Relaxed structures: Cd8SeS3Te4

Hydrostatic pressure was applied to Cd8SeS3Te4. The atoms and the lattice relaxed at each pressure.

Cd8SeS3Te4 (Pm), relaxed in HSE06 (VASP):
{"group": "Pm", "cell": {"a": 7.658, "b": 4.421, "c": 14.704, "beta": 100.0}, "sites": [["Cd", "1a", 0.0007, 0, 0.0033], ["Cd", "1a", 0.2337, 0, 0.7289], ["Cd", "1a", 0.4985, 0, 0.4948], ["Cd", "1a", 0.7578, 0, 0.2738], ["Cd", "1b", 0.2583, 0.5, 0.2732], ["Cd", "1b", 0.4999, 0.5, 0.0008], ["Cd", "1b", 0.7528, 0.5, 0.7302], ["Cd", "1b", 0.9997, 0.5, 0.4987], ["S", "1a", 0.8178, 0, 0.4497], ["S", "1b", 0.0594, 0.5, 0.6761], ["S", "1b", 0.3153, 0.5, 0.4487], ["Se", "1a", 0.5585, 0, 0.6778], ["Te", "1a", 0.0657, 0, 0.1972], ["Te", "1a", 0.3063, 0, 0.9247], ["Te", "1b", 0.5657, 0.5, 0.196], ["Te", "1b", 0.8099, 0.5, 0.926]]}

Cd8SeS3Te4 (Pm), relaxed in r2SCAN (VASP):
{"group": "Pm", "cell": {"a": 7.65, "b": 4.423, "c": 14.676, "beta": 100.08}, "sites": [["Cd", "1a", 0.0009, 0, 0.0035], ["Cd", "1a", 0.2331, 0, 0.7282], ["Cd", "1a", 0.4983, 0, 0.4945], ["Cd", "1a", 0.7577, 0, 0.2742], ["Cd", "1b", 0.2585, 0.5, 0.2737], ["Cd", "1b", 0.4999, 0.5, 0.0006], ["Cd", "1b", 0.7529, 0.5, 0.7296], ["Cd", "1b", 0.9996, 0.5, 0.4983], ["S", "1a", 0.8181, 0, 0.4504], ["S", "1b", 0.0595, 0.5, 0.676], ["S", "1b", 0.3156, 0.5, 0.4495], ["Se", "1a", 0.5584, 0, 0.6778], ["Te", "1a", 0.0657, 0, 0.1976], ["Te", "1a", 0.3061, 0, 0.9243], ["Te", "1b", 0.5657, 0.5, 0.1961], ["Te", "1b", 0.81, 0.5, 0.9257]]}

Cd8SeS3Te4 (Pm), at 1 GPa, relaxed in HSE06 (VASP):
{"group": "Pm", "cell": {"a": 7.604, "b": 4.39, "c": 14.609, "beta": 99.99}, "sites": [["Cd", "1a", 0.0009, 0, 0.0035], ["Cd", "1a", 0.2333, 0, 0.7285], ["Cd", "1a", 0.4984, 0, 0.4947], ["Cd", "1a", 0.7579, 0, 0.2742], ["Cd", "1b", 0.2586, 0.5, 0.2736], ["Cd", "1b", 0.4999, 0.5, 0.0008], ["Cd", "1b", 0.7528, 0.5, 0.7299], ["Cd", "1b", 0.9996, 0.5, 0.4985], ["S", "1a", 0.8179, 0, 0.4502], ["S", "1b", 0.0595, 0.5, 0.6761], ["S", "1b", 0.3155, 0.5, 0.4493], ["Se", "1a", 0.5584, 0, 0.6779], ["Te", "1a", 0.0657, 0, 0.1972], ["Te", "1a", 0.3061, 0, 0.9242], ["Te", "1b", 0.5657, 0.5, 0.1958], ["Te", "1b", 0.8098, 0.5, 0.9256]]}

Cd8SeS3Te4 (Pm), at 1 GPa, relaxed in PBEsol (VASP):
{"group": "Pm", "cell": {"a": 7.517, "b": 4.355, "c": 14.467, "beta": 100.1}, "sites": [["Cd", "1a", 0.0007, 0, 0.0041], ["Cd", "1a", 0.2321, 0, 0.7276], ["Cd", "1a", 0.4982, 0, 0.4941], ["Cd", "1a", 0.7579, 0, 0.2751], ["Cd", "1b", 0.2593, 0.5, 0.2745], ["Cd", "1b", 0.4997, 0.5, 0.0008], ["Cd", "1b", 0.753, 0.5, 0.729], ["Cd", "1b", 0.9994, 0.5, 0.4978], ["S", "1a", 0.8183, 0, 0.451], ["S", "1b", 0.0597, 0.5, 0.6758], ["S", "1b", 0.316, 0.5, 0.4501], ["Se", "1a", 0.5581, 0, 0.6781], ["Te", "1a", 0.066, 0, 0.1975], ["Te", "1a", 0.3056, 0, 0.9237], ["Te", "1b", 0.5661, 0.5, 0.1955], ["Te", "1b", 0.81, 0.5, 0.9251]]}

Cd8SeS3Te4 (Pm), at 1 GPa, relaxed in r2SCAN (VASP):
{"group": "Pm", "cell": {"a": 7.598, "b": 4.393, "c": 14.58, "beta": 100.08}, "sites": [["Cd", "1a", 0.001, 0, 0.0037], ["Cd", "1a", 0.2328, 0, 0.7278], ["Cd", "1a", 0.4983, 0, 0.4943], ["Cd", "1a", 0.7577, 0, 0.2747], ["Cd", "1b", 0.2587, 0.5, 0.2741], ["Cd", "1b", 0.4999, 0.5, 0.0006], ["Cd", "1b", 0.7529, 0.5, 0.7293], ["Cd", "1b", 0.9996, 0.5, 0.498], ["S", "1a", 0.8183, 0, 0.451], ["S", "1b", 0.0596, 0.5, 0.6759], ["S", "1b", 0.3159, 0.5, 0.45], ["Se", "1a", 0.5583, 0, 0.6779], ["Te", "1a", 0.0656, 0, 0.1977], ["Te", "1a", 0.3058, 0, 0.9238], ["Te", "1b", 0.5656, 0.5, 0.1959], ["Te", "1b", 0.8099, 0.5, 0.9254]]}

Cd8SeS3Te4 (Pm), at 2 GPa, relaxed in HSE06 (VASP):
{"group": "Pm", "cell": {"a": 7.555, "b": 4.361, "c": 14.522, "beta": 99.99}, "sites": [["Cd", "1a", 0.001, 0, 0.0038], ["Cd", "1a", 0.2331, 0, 0.7282], ["Cd", "1a", 0.4983, 0, 0.4946], ["Cd", "1a", 0.7577, 0, 0.2746], ["Cd", "1b", 0.2588, 0.5, 0.274], ["Cd", "1b", 0.5, 0.5, 0.0007], ["Cd", "1b", 0.7529, 0.5, 0.7296], ["Cd", "1b", 0.9995, 0.5, 0.4982], ["S", "1a", 0.818, 0, 0.4507], ["S", "1b", 0.0596, 0.5, 0.676], ["S", "1b", 0.3157, 0.5, 0.4498], ["Se", "1a", 0.5583, 0, 0.678], ["Te", "1a", 0.0656, 0, 0.1973], ["Te", "1a", 0.3059, 0, 0.9238], ["Te", "1b", 0.5656, 0.5, 0.1956], ["Te", "1b", 0.8099, 0.5, 0.9253]]}

Cd8SeS3Te4 (Pm), at 2 GPa, relaxed in PBEsol (VASP):
{"group": "Pm", "cell": {"a": 7.471, "b": 4.329, "c": 14.378, "beta": 100.11}, "sites": [["Cd", "1a", 0.0008, 0, 0.0045], ["Cd", "1a", 0.2319, 0, 0.7273], ["Cd", "1a", 0.4979, 0, 0.4941], ["Cd", "1a", 0.7573, 0, 0.2754], ["Cd", "1b", 0.2597, 0.5, 0.2748], ["Cd", "1b", 0.4998, 0.5, 0.0004], ["Cd", "1b", 0.7535, 0.5, 0.7288], ["Cd", "1b", 0.9991, 0.5, 0.4974], ["S", "1a", 0.8183, 0, 0.4516], ["S", "1b", 0.06, 0.5, 0.6757], ["S", "1b", 0.3162, 0.5, 0.4507], ["Se", "1a", 0.5583, 0, 0.6783], ["Te", "1a", 0.0659, 0, 0.1978], ["Te", "1a", 0.3052, 0, 0.9233], ["Te", "1b", 0.5659, 0.5, 0.1952], ["Te", "1b", 0.8103, 0.5, 0.9248]]}

Cd8SeS3Te4 (Pm), at 2 GPa, relaxed in r2SCAN (VASP):
{"group": "Pm", "cell": {"a": 7.55, "b": 4.366, "c": 14.494, "beta": 100.09}, "sites": [["Cd", "1a", 0.001, 0, 0.0041], ["Cd", "1a", 0.2327, 0, 0.7273], ["Cd", "1a", 0.4984, 0, 0.4942], ["Cd", "1a", 0.7573, 0, 0.2751], ["Cd", "1b", 0.2591, 0.5, 0.2746], ["Cd", "1b", 0.4997, 0.5, 0.0004], ["Cd", "1b", 0.7533, 0.5, 0.729], ["Cd", "1b", 0.9995, 0.5, 0.4977], ["S", "1a", 0.8185, 0, 0.4515], ["S", "1b", 0.0599, 0.5, 0.6758], ["S", "1b", 0.3162, 0.5, 0.4506], ["Se", "1a", 0.5585, 0, 0.678], ["Te", "1a", 0.0655, 0, 0.1979], ["Te", "1a", 0.3053, 0, 0.9233], ["Te", "1b", 0.5654, 0.5, 0.1956], ["Te", "1b", 0.8099, 0.5, 0.9251]]}

Cd8SeS3Te4 (Pm), at 3 GPa, relaxed in HSE06 (VASP):
{"group": "Pm", "cell": {"a": 7.51, "b": 4.336, "c": 14.443, "beta": 100.0}, "sites": [["Cd", "1a", 0.0011, 0, 0.0041], ["Cd", "1a", 0.2328, 0, 0.7278], ["Cd", "1a", 0.4983, 0, 0.4945], ["Cd", "1a", 0.7574, 0, 0.2749], ["Cd", "1b", 0.2591, 0.5, 0.2744], ["Cd", "1b", 0.5, 0.5, 0.0006], ["Cd", "1b", 0.7532, 0.5, 0.7293], ["Cd", "1b", 0.9994, 0.5, 0.4979], ["S", "1a", 0.8181, 0, 0.4511], ["S", "1b", 0.0598, 0.5, 0.6758], ["S", "1b", 0.3159, 0.5, 0.4503], ["Se", "1a", 0.5583, 0, 0.6782], ["Te", "1a", 0.0655, 0, 0.1975], ["Te", "1a", 0.3056, 0, 0.9234], ["Te", "1b", 0.5655, 0.5, 0.1953], ["Te", "1b", 0.8101, 0.5, 0.925]]}

Cd8SeS3Te4 (Pm), at 3 GPa, relaxed in PBEsol (VASP):
{"group": "Pm", "cell": {"a": 7.429, "b": 4.304, "c": 14.299, "beta": 100.12}, "sites": [["Cd", "1a", 0.0007, 0, 0.005], ["Cd", "1a", 0.2314, 0, 0.7269], ["Cd", "1a", 0.4978, 0, 0.494], ["Cd", "1a", 0.7572, 0, 0.2759], ["Cd", "1b", 0.2605, 0.5, 0.2752], ["Cd", "1b", 0.4997, 0.5, 0.0001], ["Cd", "1b", 0.7536, 0.5, 0.7284], ["Cd", "1b", 0.9991, 0.5, 0.4969], ["S", "1a", 0.8183, 0, 0.4522], ["S", "1b", 0.0601, 0.5, 0.6754], ["S", "1b", 0.3165, 0.5, 0.4512], ["Se", "1a", 0.558, 0, 0.6785], ["Te", "1a", 0.0659, 0, 0.1982], ["Te", "1a", 0.3045, 0, 0.9229], ["Te", "1b", 0.5662, 0.5, 0.1948], ["Te", "1b", 0.8104, 0.5, 0.9244]]}

Cd8SeS3Te4 (Pm), at 3 GPa, relaxed in r2SCAN (VASP):
{"group": "Pm", "cell": {"a": 7.506, "b": 4.342, "c": 14.412, "beta": 100.1}, "sites": [["Cd", "1a", 0.0009, 0, 0.0044], ["Cd", "1a", 0.232, 0, 0.727], ["Cd", "1a", 0.4982, 0, 0.4941], ["Cd", "1a", 0.7574, 0, 0.2754], ["Cd", "1b", 0.2599, 0.5, 0.2748], ["Cd", "1b", 0.4996, 0.5, 0.0002], ["Cd", "1b", 0.753, 0.5, 0.7286], ["Cd", "1b", 0.9994, 0.5, 0.4973], ["S", "1a", 0.8186, 0, 0.452], ["S", "1b", 0.0598, 0.5, 0.6756], ["S", "1b", 0.3165, 0.5, 0.4511], ["Se", "1a", 0.5581, 0, 0.6782], ["Te", "1a", 0.0659, 0, 0.1981], ["Te", "1a", 0.3049, 0, 0.9231], ["Te", "1b", 0.5659, 0.5, 0.1953], ["Te", "1b", 0.81, 0.5, 0.9247]]}

Cd8SeS3Te4 (Pm), at 4 GPa, relaxed in HSE06 (VASP):
{"group": "Pm", "cell": {"a": 7.469, "b": 4.312, "c": 14.367, "beta": 99.99}, "sites": [["Cd", "1a", 0.0009, 0, 0.0046], ["Cd", "1a", 0.2326, 0, 0.7274], ["Cd", "1a", 0.4983, 0, 0.4945], ["Cd", "1a", 0.7571, 0, 0.2752], ["Cd", "1b", 0.2597, 0.5, 0.2748], ["Cd", "1b", 0.4996, 0.5, 0.0003], ["Cd", "1b", 0.7537, 0.5, 0.7291], ["Cd", "1b", 0.9993, 0.5, 0.4975], ["S", "1a", 0.8181, 0, 0.4515], ["S", "1b", 0.0601, 0.5, 0.6756], ["S", "1b", 0.3162, 0.5, 0.4508], ["Se", "1a", 0.5585, 0, 0.6784], ["Te", "1a", 0.0655, 0, 0.1978], ["Te", "1a", 0.3048, 0, 0.923], ["Te", "1b", 0.5655, 0.5, 0.1949], ["Te", "1b", 0.81, 0.5, 0.9247]]}

Cd8SeS3Te4 (Pm), at 4 GPa, relaxed in PBEsol (VASP):
{"group": "Pm", "cell": {"a": 7.39, "b": 4.283, "c": 14.218, "beta": 100.15}, "sites": [["Cd", "1a", 0.0005, 0, 0.0058], ["Cd", "1a", 0.2311, 0, 0.7265], ["Cd", "1a", 0.4975, 0, 0.4943], ["Cd", "1a", 0.7565, 0, 0.2762], ["Cd", "1b", 0.2618, 0.5, 0.2755], ["Cd", "1b", 0.4993, 0.5, 0.9993], ["Cd", "1b", 0.7545, 0.5, 0.7281], ["Cd", "1b", 0.9986, 0.5, 0.4961], ["S", "1a", 0.818, 0, 0.4527], ["S", "1b", 0.0605, 0.5, 0.6749], ["S", "1b", 0.3168, 0.5, 0.4519], ["Se", "1a", 0.5585, 0, 0.679], ["Te", "1a", 0.0661, 0, 0.1989], ["Te", "1a", 0.3032, 0, 0.9225], ["Te", "1b", 0.5663, 0.5, 0.1941], ["Te", "1b", 0.8108, 0.5, 0.9242]]}

Cd8SeS3Te4 (Pm), at 4 GPa, relaxed in r2SCAN (VASP):
{"group": "Pm", "cell": {"a": 7.464, "b": 4.319, "c": 14.335, "beta": 100.12}, "sites": [["Cd", "1a", 0.0005, 0, 0.005], ["Cd", "1a", 0.2317, 0, 0.7266], ["Cd", "1a", 0.4984, 0, 0.4942], ["Cd", "1a", 0.7569, 0, 0.2757], ["Cd", "1b", 0.2608, 0.5, 0.2752], ["Cd", "1b", 0.499, 0.5, 0.9997], ["Cd", "1b", 0.7536, 0.5, 0.7284], ["Cd", "1b", 0.9994, 0.5, 0.4967], ["S", "1a", 0.8187, 0, 0.4524], ["S", "1b", 0.0601, 0.5, 0.6753], ["S", "1b", 0.317, 0.5, 0.4517], ["Se", "1a", 0.5583, 0, 0.6786], ["Te", "1a", 0.0659, 0, 0.1986], ["Te", "1a", 0.3038, 0, 0.9226], ["Te", "1b", 0.5659, 0.5, 0.1948], ["Te", "1b", 0.81, 0.5, 0.9245]]}
